Relaxed structures: RuNiGeSi

Films of RuNiGeSi with (001) faces were cut to different thicknesses. Each has the bulk's composition, and bare surfaces. Indices refer to the conventional cell of the ordered crystal (P21). The in-plane lattice was held at the bulk's, and all atoms relaxed.

The (001) surface of RuNiGeSi (P21), 4.8 Å film, relaxed in PBE (VASP):
8
Lattice="4.6806 0 0 0 4.6827 0 0 0 16.8398" pbc="T T F"
Ge 1.276 4.07 6.547
Ni 0.722 1.688 6.939
Si 3.736 2.99 7.75
Ru 3.082 0.618 7.808
Ru 1.628 2.959 9.031
Si 0.974 0.649 9.09
Ni 3.988 4.029 9.901
Ge 3.434 1.728 10.293

The (001) surface of RuNiGeSi (P21), 9.5 Å film, relaxed in PBE (VASP):
16
Lattice="4.6806 0 0 0 4.6827 0 0 0 21.6042" pbc="T T F"
Ge 1.499 4.029 6.46
Ni 0.715 1.74 6.809
Ru 3.101 0.688 7.89
Si 3.89 3.095 7.912
Si 0.777 0.655 8.822
Ru 1.645 2.961 9.034
Ni 4.053 3.989 10.218
Ge 3.209 1.574 10.309
Ge 1.53 3.916 11.295
Ni 0.686 1.647 11.386
Ru 3.094 0.62 12.57
Si 3.962 2.996 12.782
Si 0.849 0.754 13.692
Ru 1.638 3.029 13.714
Ni 4.025 4.082 14.795
Ge 3.241 1.688 15.144

The (001) surface of RuNiGeSi (P21), 14.3 Å film, relaxed in PBE (VASP):
24
Lattice="4.6806 0 0 0 4.6827 0 0 0 26.3685" pbc="T T F"
Ge 1.477 4.051 6.457
Ni 0.729 1.754 6.806
Ru 3.111 0.679 7.891
Si 3.879 3.083 7.891
Si 0.787 0.672 8.825
Ru 1.653 2.974 9.026
Ni 4.055 4.004 10.21
Ge 3.21 1.591 10.311
Ge 1.556 3.933 11.274
Ni 0.685 1.676 11.359
Ru 3.104 0.629 12.604
Si 4 3.05 12.805
Si 0.768 0.709 13.564
Ru 1.664 2.971 13.765
Ni 4.084 4.018 15.01
Ge 3.213 1.591 15.095
Ge 1.559 3.932 16.057
Ni 0.714 1.663 16.159
Ru 3.116 0.633 17.343
Si 3.982 3.013 17.544
Si 0.889 0.742 18.478
Ru 1.657 3.021 18.478
Ni 4.04 4.095 19.562
Ge 3.291 1.709 19.911
